Crystal record: Pb4S3Se (Amm2)

The starting structure is that of PbS (Cmcm), with 1/4 of the S replaced by Se in one ordered arrangement.

Structure relaxed by r2SCAN+rVV10 in the program VASP. Also run on that structure: the hybrid HSE06 (VASP) and GLLB-SC (GPAW). Relaxed separately: rev-vdW-DF2 (VASP).

Computing times, on virtual CPUs of a shared Intel Xeon server
Method | k-points | One run
r2SCAN+rVV10 (VASP) | 3×7×7 | not given
rev-vdW-DF2 (VASP) | 3×7×7 | not given
GLLB-SC (GPAW) | 3×7×7 | 3.4 min on 2 CPUs
LMBJ (VASP) | 3×7×7 | not given
M05 (VASP) | 2×4×4 | not given
HSE06 (VASP) | 2×4×4 | not given
One run is the wall time to compute the 8-atom cell from scratch, at fixed geometry with those k-points, plus any analysis of its bands, orbitals and charges, which differs between methods.

A machine-learned potential finds that this structure, once disturbed, distorts and gains at least 34 meV per atom. Spin-orbit coupling is left out of the properties listed below, though the crystal holds Pb. The formation energy's elemental references include the S8 molecule.

The crystal is orthorhombic (Amm2). Its primitive cell in extended XYZ format, in Å:
8
Lattice="8.6193 0 0 0 2.0855 5.9105 0 -2.0855 5.9105" pbc="T T T"
S 2.162 0 4.217
S 4.31 0 7.643
S 6.457 0 4.217
Se 0 0 7.501
Pb 2.224 0 1.532
Pb 4.31 0 10.323
Pb 6.395 0 1.532
Pb 0 0 10.319

Band gap (eV): r2SCAN+rVV10 gives 1.30, HSE06 gives 1.59, rev-vdW-DF2 gives 0.94, GLLB-SC gives 2.02
Formation energy (eV/atom): r2SCAN+rVV10 gives −0.682, rev-vdW-DF2 gives −0.600
Volume per atom (Å³): r2SCAN+rVV10 gives 26.56, rev-vdW-DF2 gives 26.69
Harmonic-mean electron mass (m_e): r2SCAN+rVV10 gives 0.244

In r2SCAN+rVV10 the gap is indirect; the valence edge is mainly S p, Pb s and Se p; the conduction edge is mainly Pb p.